Relaxed structures: YOF

Hydrostatic pressure was applied to YOF. The atoms and the lattice relaxed at each pressure.

YOF (R-3m), relaxed in PBEsol (GPAW):
{"group": "R-3m", "cell": {"a": 3.761, "c": 18.739}, "sites": [["F", "6c", 0, 0, 0.1302], ["O", "6c", 0, 0, 0.3785], ["Y", "6c", 0, 0, 0.2586]]}

YOF (R-3m), relaxed in PBE (CP2K):
{"group": "R-3m", "cell": {"a": 3.827, "c": 19.141}, "sites": [["F", "6c", 0, 0, 0.1298], ["O", "6c", 0, 0, 0.3781], ["Y", "6c", 0, 0, 0.2591]]}

YOF (R-3m), at 2.5 GPa, relaxed in PBEsol (GPAW):
{"group": "R-3m", "cell": {"a": 3.742, "c": 18.621}, "sites": [["F", "6c", 0, 0, 0.1303], ["O", "6c", 0, 0, 0.3787], ["Y", "6c", 0, 0, 0.2584]]}

YOF (R-3m), at 2.5 GPa, relaxed in PBE (CP2K):
{"group": "R-3m", "cell": {"a": 3.806, "c": 18.997}, "sites": [["F", "6c", 0, 0, 0.1301], ["O", "6c", 0, 0, 0.3784], ["Y", "6c", 0, 0, 0.2588]]}

YOF (R-3m), at 5 GPa, relaxed in PBEsol (GPAW):
{"group": "R-3m", "cell": {"a": 3.725, "c": 18.512}, "sites": [["F", "6c", 0, 0, 0.1304], ["O", "6c", 0, 0, 0.3788], ["Y", "6c", 0, 0, 0.2582]]}

YOF (R-3m), at 5 GPa, relaxed in PBE (CP2K):
{"group": "R-3m", "cell": {"a": 3.787, "c": 18.872}, "sites": [["F", "6c", 0, 0, 0.1303], ["O", "6c", 0, 0, 0.3786], ["Y", "6c", 0, 0, 0.2586]]}

YOF (R-3m), at 10 GPa, relaxed in PBEsol (GPAW):
{"group": "R-3m", "cell": {"a": 3.693, "c": 18.317}, "sites": [["F", "6c", 0, 0, 0.1305], ["O", "6c", 0, 0, 0.3791], ["Y", "6c", 0, 0, 0.2579]]}

YOF (R-3m), at 10 GPa, relaxed in r2SCAN (VASP):
{"group": "R-3m", "cell": {"a": 3.727, "c": 18.487}, "sites": [["F", "6c", 0, 0, 0.1308], ["O", "6c", 0, 0, 0.3793], ["Y", "6c", 0, 0, 0.2578]]}

YOF (R-3m), at 10 GPa, relaxed in PBE (CP2K):
{"group": "R-3m", "cell": {"a": 3.752, "c": 18.654}, "sites": [["F", "6c", 0, 0, 0.1305], ["O", "6c", 0, 0, 0.3789], ["Y", "6c", 0, 0, 0.2582]]}
